TiPt2S6 (P-3m1)

This crystal was built from TiSn2S6 (P-3m1; itself made from SnS2 by substitution) by replacing Sn by Pt.

Method
VASP relaxed the cell in PBE+D3(BJ), with PBE PAW potentials (S, Ti_sv, Pt), a 450 eV cutoff, Gaussian smearing of 0.1 eV.

Computing times, on virtual CPUs of a shared server
Method | k-points | One run
PBE+D3(BJ) (VASP) | 10×10×2 | 2.3 min on 1 CPU
r2SCAN+rVV10 (VASP) | 10×10×2 | 5.7 min on 2 CPUs
One run is the wall time to compute the 9-atom cell from scratch, at fixed geometry with those k-points, plus any analysis of its bands, orbitals and charges, which differs between methods.

The density of states is a broadened average over interpolated bands, and can be 20% or more from the value at the Fermi level itself. The formation energy's elemental references include the S8 molecule.

Properties
Formation energy (eV/atom): PBE+D3(BJ) gives −0.763
Volume per atom (Å³): PBE+D3(BJ) gives 17.93
Density of states at E_F (states/eV per atom): PBE+D3(BJ) gives 0.18

It has no band gap in PBE+D3(BJ), and the states at the Fermi level are mainly Ti d and S p.

Structure
The crystal is trigonal (P-3m1). Its primitive cell in fractional coordinates:
a, b, c = 3.514, 3.514, 15.095 Å; α, β, γ = 90°, 90°, 120°
S 0.3333 0.6667 0.9239
S 0.6667 0.3333 0.0761
S 0.3333 0.6667 0.2407
S 0.6667 0.3333 0.4093
S 0.3333 0.6667 0.5907
S 0.6667 0.3333 0.7593
Ti 0 0 0.5
Pt 0 0 0.8421
Pt 0 0 0.1579